Relaxed structures: Ag2In2SiS6

In Ag2In2SiS6, one Si atom in 4 was replaced by Al, Ga or Sb. All runs used one cell of 44 atoms, in which the atoms and the lattice relaxed.

Ag2In2SiS6 (Cc), relaxed in r2SCAN:
{"group": "Cc", "cell": {"a": 12.253, "b": 7.204, "c": 12.226, "beta": 109.36}, "sites": [["Ag", "4a", 0.0038, 0.0876, 0.0031], ["Ag", "4a", 0.2033, 0.2915, 0.6542], ["In", "4a", 0.0225, 0.4053, 0.3054], ["In", "4a", 0.3423, 0.0616, 0.0031], ["S", "4a", 0.0122, 0.2632, 0.487], ["S", "4a", 0.2048, 0.0034, 0.8025], ["S", "4a", 0.2058, 0.2565, 0.0645], ["S", "4a", 0.2266, 0.4738, 0.3215], ["S", "4a", 0.3966, 0.2293, 0.6188], ["S", "4a", 0.4586, 0.2401, 0.2988], ["Si", "4a", 0.2758, 0.2325, 0.2477]]}

Al substituting for Si in Ag2In2SiS6 (Cc), 1 in 4, relaxed in r2SCAN:
44
Lattice="0.0104 -7.136 0.0169 -2.0675 3.5974 -11.552 12.354 -0.0173 -0.0167" pbc="T T T"
In 2.138 -2.991 -11.498
Ag -1.932 -2.905 -11.483
In 8.351 0.472 -11.497
Ag 4.101 0.698 -11.508
S 0.204 -1.592 -10.913
S 6.38 1.834 -10.816
S 8.542 -1.644 -10.189
S 2.317 2.011 -10.208
Ag 6.02 -2.086 -9.762
Ag -0.165 1.524 -9.586
Al 0.343 -1.85 -8.706
Si 6.496 1.665 -8.702
S 2.489 -1.797 -8.148
S 5.427 -0.045 -8.072
S 8.528 1.746 -8.137
In 3.129 -4.18 -8.011
S -0.807 -3.639 -8.021
In 9.293 -0.664 -8.022
S 5.588 -3.754 -7.829
S -0.676 -0.111 -7.726
S 2.266 1.845 -5.959
S 8.439 -1.688 -5.917
Ag 8.291 -4.221 -5.751
Ag 2.091 -0.715 -5.817
In 0.098 -4.085 -5.747
In 6.277 -0.461 -5.749
S 10.483 -5.433 -5.002
S 4.342 -1.852 -5.039
S 6.471 -5.492 -4.405
S 0.304 -1.972 -4.407
Ag 3.936 -5.069 -4.006
Ag 10.156 -1.484 -4.003
Si 10.606 -5.242 -2.896
Si 4.446 -1.658 -2.928
S 0.291 -5.321 -2.322
S 9.551 -3.521 -2.271
S 6.479 -1.738 -2.34
S 3.372 0.048 -2.304
In 7.232 0.674 -2.262
In 1.074 -2.915 -2.229
S 3.523 -3.385 -2.08
S 9.67 0.172 -2.055
S 6.412 -5.429 -0.146
S 0.24 -1.899 -0.115

Al substituting for Si in Ag2In2SiS6 (Cc), 1 in 4, relaxed in PBEsol:
44
Lattice="0.0149 -6.9843 0.0371 -2.0312 3.5553 -11.3937 12.258 -0.0248 -0.0406" pbc="T T T"
In 2.154 -2.82 -11.266
Ag -1.926 -2.729 -11.349
In 8.323 0.547 -11.33
S 0.175 -1.426 -10.755
S 6.332 1.905 -10.702
S 8.473 -1.609 -10.082
S 2.321 1.959 -10.108
Ag 6.011 -2.033 -9.587
Ag -0.075 1.285 -9.512
Al 0.352 -1.845 -8.566
Si 6.466 1.666 -8.592
S 2.522 -1.74 -8.094
S 8.516 1.752 -8.074
S -0.741 -3.695 -7.978
S 5.377 -0.046 -7.99
In 3.124 -4.125 -7.873
In 9.235 -0.664 -7.907
S 5.569 -3.621 -7.654
S -0.643 -0.134 -7.522
S 8.388 -1.683 -5.8
Ag 2.057 -0.743 -5.781
S 2.288 1.766 -5.827
Ag 8.228 -4.174 -5.692
In 0.104 -4.041 -5.667
In 6.221 -0.464 -5.661
S 10.365 -5.366 -4.968
S 4.259 -1.832 -4.993
S 0.273 -1.885 -4.386
S 6.407 -5.311 -4.35
Ag 3.929 -4.918 -3.898
Ag 10.085 -1.426 -3.938
Si 10.527 -5.123 -2.868
Si 4.408 -1.597 -2.886
S 6.463 -1.71 -2.362
S 0.323 -5.213 -2.318
S 9.474 -3.391 -2.263
S 3.351 0.124 -2.265
In 7.19 -6.279 -2.196
In 1.057 -2.799 -2.205
S 3.492 -3.302 -1.99
S 9.599 0.158 -1.997
S 6.402 -5.246 -0.084
S 0.277 -1.788 -0.066
Ag 6.154 -2.757 -0.009

Ga substituting for Si in Ag2In2SiS6 (Cc), 1 in 4, relaxed in r2SCAN:
44
Lattice="0.0073 -7.1419 0.0075 -2.0655 3.5847 -11.5579 12.3467 -0.0121 -0.0159" pbc="T T T"
In 2.137 -3.026 -11.526
Ag -1.909 -2.937 -11.496
In 8.334 0.442 -11.51
Ag 4.081 0.68 -11.5
S 0.211 -1.617 -10.948
S 6.37 1.811 -10.823
S 8.548 -1.667 -10.195
S 2.29 2 -10.199
Ag 6.019 -2.103 -9.783
Ag -0.236 1.614 -9.598
Ga 0.354 -1.836 -8.717
Si 6.491 1.651 -8.708
S 2.512 -1.794 -8.143
S 5.43 -0.062 -8.075
S 8.522 1.734 -8.141
In 3.123 -4.19 -8.026
S -0.856 -3.604 -8.003
In 9.297 -0.676 -8.03
S 5.582 -3.771 -7.848
S -0.675 -0.063 -7.757
S 2.26 1.843 -5.964
S 8.443 -1.699 -5.924
Ag 8.283 -4.232 -5.767
In 0.092 -4.088 -5.751
Ag 2.114 -0.718 -5.808
In 6.285 -0.467 -5.754
S 10.477 -5.442 -5.009
S 4.358 -1.871 -5.044
S 6.465 -5.506 -4.416
S 0.31 -1.975 -4.414
Ag 3.927 -5.089 -4.017
Ag 10.153 -1.488 -4.008
Si 10.598 -5.253 -2.903
Si 4.45 -1.671 -2.934
S 0.292 -5.332 -2.331
S 9.54 -3.533 -2.279
S 6.477 -1.741 -2.328
S 3.367 0.031 -2.314
In 7.233 0.672 -2.261
In 1.076 -2.926 -2.238
S 3.525 -3.4 -2.091
S 9.669 0.165 -2.054
S 6.404 -5.437 -0.157
S 0.222 -1.909 -0.133

Ga substituting for Si in Ag2In2SiS6 (Cc), 1 in 4, relaxed in PBEsol:
44
Lattice="0.007 -7.0098 0.0157 -2.0154 3.5316 -11.3954 12.2222 -0.0114 -0.0468" pbc="T T T"
Ag -1.892 -2.795 -11.371
Ag 4.092 0.742 -11.401
In 2.146 -2.916 -11.328
In 8.287 0.484 -11.349
S 0.2 -1.507 -10.814
S 6.308 1.856 -10.718
S 8.47 -1.659 -10.089
S 2.288 1.928 -10.091
Ag 5.998 -2.057 -9.608
Ag -0.175 1.528 -9.491
Ga 0.369 -1.804 -8.59
Si 6.451 1.635 -8.608
S 2.541 -1.755 -8.073
S 8.495 1.716 -8.082
S 5.368 -0.077 -7.998
In 3.113 -4.153 -7.903
S -0.851 -3.574 -7.926
In 9.249 -0.698 -7.92
S 5.558 -3.669 -7.692
S -0.618 -0.031 -7.592
S 8.391 -1.714 -5.814
Ag 2.089 -0.751 -5.761
S 2.268 1.763 -5.84
Ag 8.203 -4.205 -5.736
In 0.092 -4.04 -5.672
In 6.232 -0.481 -5.677
S 10.34 -5.392 -4.993
S 4.281 -1.871 -5.013
S 6.387 -5.355 -4.383
S 0.288 -1.895 -4.383
Ag 3.906 -4.972 -3.931
Ag 10.058 -1.463 -3.925
Si 10.495 -5.156 -2.892
Si 4.409 -1.632 -2.906
S 0.328 -5.241 -2.336
S 9.425 -3.435 -2.28
S 6.454 -1.715 -2.348
S 3.325 0.075 -2.294
In 7.172 -6.305 -2.22
In 1.07 -2.829 -2.209
S 3.502 -3.349 -2.018
S 9.586 0.143 -2.004
S 6.368 -5.282 -0.109
S 0.242 -1.806 -0.098

Sb substituting for Si in Ag2In2SiS6 (Cc), 1 in 4, relaxed in r2SCAN:
44
Lattice="0.0862 -7.2528 0.0218 -2.1541 3.6853 -11.6428 12.3228 -0.1465 0.0405" pbc="T T T"
In 2.173 -3.179 -11.562
Ag 10.164 -3.01 -11.569
In 8.228 0.411 -11.554
Ag 4.124 0.636 -11.588
S 0.166 -1.805 -10.941
S 6.325 1.843 -10.832
Ag -0.044 1.057 -10.502
S 2.327 1.953 -10.285
S 8.505 -1.614 -10.129
Ag 5.97 -2.129 -9.789
Si 6.383 1.711 -8.708
Sb 0.09 -2.02 -8.534
S -0.548 -4.334 -8.058
S 2.45 -1.924 -8.124
S 5.385 -0.039 -8.055
S 8.402 1.899 -8.099
In 3.064 -4.394 -8.016
In 9.215 -0.46 -8.001
S -0.661 0.31 -8.021
S 5.501 -3.826 -7.882
S 8.441 -1.655 -5.944
S 2.288 1.805 -5.876
Ag 8.278 -4.183 -5.693
Ag 2.151 -0.736 -5.742
In 6.258 -0.437 -5.73
In 0.156 -4.327 -5.639
S 4.373 -1.897 -5.014
S 10.396 -5.623 -4.937
S 0.247 -2.052 -4.562
S 6.544 -5.608 -4.344
Ag 4.042 -5.171 -3.929
Ag 10.077 -1.655 -3.93
Si 4.441 -1.712 -2.899
Si 10.587 -5.446 -2.835
S 0.32 -5.32 -2.355
In 1.052 -2.885 -2.357
S 6.464 -1.778 -2.282
S 3.35 -0.007 -2.267
In 7.314 -6.615 -2.19
S 9.488 -3.741 -2.21
S 3.482 -3.44 -2.082
S 9.653 0.059 -1.98
S 0.189 -1.835 -0.271
S 6.461 -5.575 -0.092

Sb substituting for Si in Ag2In2SiS6 (Cc), 1 in 4, relaxed in PBEsol:
44
Lattice="0.0914 -7.1467 0.0146 -2.0979 3.6226 -11.4607 12.1637 -0.1552 0.0063" pbc="T T T"
In 2.174 -3.115 -11.378
In 8.146 0.401 -11.403
S 0.145 -1.757 -10.801
S 6.252 1.858 -10.728
Ag -0.012 0.933 -10.376
S 2.3 1.866 -10.17
S 8.393 -1.649 -10.016
Ag 5.905 -2.092 -9.609
Si 6.326 1.689 -8.606
Sb 0.093 -2.018 -8.382
S 2.473 -1.903 -8.058
S 5.321 -0.068 -7.971
S 8.36 1.888 -8.032
S -0.465 -4.367 -7.94
In 3.028 -4.38 -7.901
In 9.115 -0.487 -7.895
S -0.61 0.331 -7.897
S 5.454 -3.757 -7.749
S 8.375 -1.679 -5.823
Ag 8.185 -4.164 -5.68
Ag 2.14 -0.796 -5.722
S 2.306 1.705 -5.741
In 6.196 -0.452 -5.643
In 0.195 -4.295 -5.501
S 4.306 -1.924 -4.987
S 10.237 -5.584 -4.943
S 0.235 -1.977 -4.524
S 6.458 -5.482 -4.321
Ag 4.007 -5.138 -3.816
Ag 9.966 -1.665 -3.832
Si 4.395 -1.698 -2.876
Si 10.457 -5.38 -2.845
S 0.362 -5.22 -2.366
In 1.066 -2.772 -2.318
S 6.431 -1.745 -2.296
S 3.266 -0.008 -2.252
In 7.25 -6.466 -2.167
S 9.324 -3.687 -2.233
S 3.465 -3.427 -2.024
S 9.563 0.023 -1.932
S 0.201 -1.754 -0.226
S 6.399 -5.431 -0.07
Ag 12.15 -6.554 -0.01
Ag 6.207 -2.941 -0.001
